Relaxed structures: Mo3Co

In Mo3Co, one Co atom in 8 was replaced by Fe or Ni. All runs used one cell of 32 atoms, in which the atoms and the lattice relaxed.

Fe substituting for Co in Mo3Co (Pm-3n), 1 in 8, spin-polarized, relaxed in PBEsol:
{"group": "Im-3", "cell": {"a": 9.665}, "sites": [["Co", "6b", 0, 0, 0.5], ["Co", "8c", 0.25, 0.25, 0.25], ["Fe", "2a", 0, 0, 0], ["Mo", "24g", 0, 0.125, 0.2503], ["Mo", "24g", 0, 0.375, 0.2497]]}

Ni substituting for Co in Mo3Co (Pm-3n), 1 in 8, spin-polarized, relaxed in PBEsol:
{"group": "Im-3", "cell": {"a": 9.661}, "sites": [["Co", "6b", 0, 0, 0.5], ["Co", "8c", 0.25, 0.25, 0.25], ["Mo", "24g", 0, 0.1253, 0.2504], ["Mo", "24g", 0, 0.375, 0.2502], ["Ni", "2a", 0, 0, 0]]}
